Orthorhombic SrCoGe from first principles

The starting structure is that of SrPtGe (P213), with Pt replaced by Co.

VASP relaxed the atoms and the lattice in PBE, with PBE PAW potentials (Co, Ge_d, Sr_sv), a 520 eV cutoff, Gaussian smearing of 0.1 eV and 4×4×2 k-points along the computed cell's own vectors. The spins are collinear and spin–orbit coupling is left out, so no moment has an orbital part. An atom's moment is the part within a sphere round it, so the atoms' moments needn't add up to the cell's. In a test, such moments on V to Ni lay typically 0.2 to 0.4 μB from measured ordered moments. In a test, a search of spin orders like the one below ended with antiparallel spins for three in four known antiferromagnets, and with parallel ones for seven in eight ferromagnets.

Computing times, on virtual CPUs of a shared Intel Xeon server
Method | k-points | Work | Runs | Total CPU time
PBE (VASP) | 4×4×2 | 1 cell of 24 atoms, relaxed | 8 | 15 h
A total includes any relaxation, mostly from another method's geometry, and further runs for band edges, spin states, other properties or references, whose cells and meshes can differ.

The relaxed crystal lies within 0.1 Å of the higher symmetry P213. In a test of crystals so near a higher symmetry, about one in twenty had stopped over 1 meV per atom short of its minimum. The PBE formation energy is against the pure elements, each relaxed by the same method, and has no fitted corrections. In a test on known compounds, such values lay typically 0.05 eV per atom from measured enthalpies, and over 0.18 in one case of ten. It doesn't show whether the crystal is stable against other compounds.

The crystal is orthorhombic (P212121). Its 24-atom cell in POSCAR format:
SrCoGe
1.0
6.4325 0 0
0 6.4464 0
0 0 12.8714
Co Ge Sr
8 8 8
Direct
0.5898 0.9114 0.0442
0.9102 0.0886 0.2942
0.0898 0.5886 0.4558
0.4102 0.4114 0.2058
0.5898 0.9114 0.5442
0.9102 0.0886 0.7942
0.0898 0.5886 0.9558
0.4102 0.4114 0.7058
0.1538 0.3446 0.3276
0.3462 0.6554 0.0776
0.6538 0.1554 0.1724
0.8462 0.8446 0.4224
0.1538 0.3446 0.8276
0.3462 0.6554 0.5776
0.6538 0.1554 0.6724
0.8462 0.8446 0.9224
0.1427 0.143 0.0717
0.3573 0.857 0.3217
0.6427 0.357 0.4283
0.8573 0.643 0.1783
0.1427 0.143 0.5717
0.3573 0.857 0.8217
0.6427 0.357 0.9283
0.8573 0.643 0.6783

Spin moments in μB, in the same order of atoms:
PBE: 0.56 0.34 0.34 −0.56 −0.56 −0.34 −0.34 0.56 0.00 0.00 0.00 0.00 0.00 0.00 0.00 0.00 0.00 0.00 0.00 0.00 0.00 0.00 0.00 0.00

Net spin moment of the 24-atom cell: PBE gives 0.00 μB
Formation energy: PBE gives −0.285 eV/atom
Volume: PBE gives 22.24 Å³ per atom

In PBE the state given has antiparallel spins that cancel, and no gap or one of under 0.1 eV. Its spins started with sizes of 2.5 μB on Co. The cell was doubled to hold this order. The crystal was first relaxed from a start with parallel spins, and two other patterns of signs were then tried at that geometry. The lower lay 3 meV per atom of Co below the first state, so it was relaxed in its turn and is the one given. The first had no atom with a moment of 0.1 μB or more, with a net moment of 0.07 μB for this cell. So small a difference leaves the true order open. The relaxation kept the symmetry of the atoms and their starting spins. Any distortions of under 0.02 Å were then averaged out. The crystal started in the space group P213 and ended in P212121. That change may belong to this one state at 0 K, and need not be seen in a sample.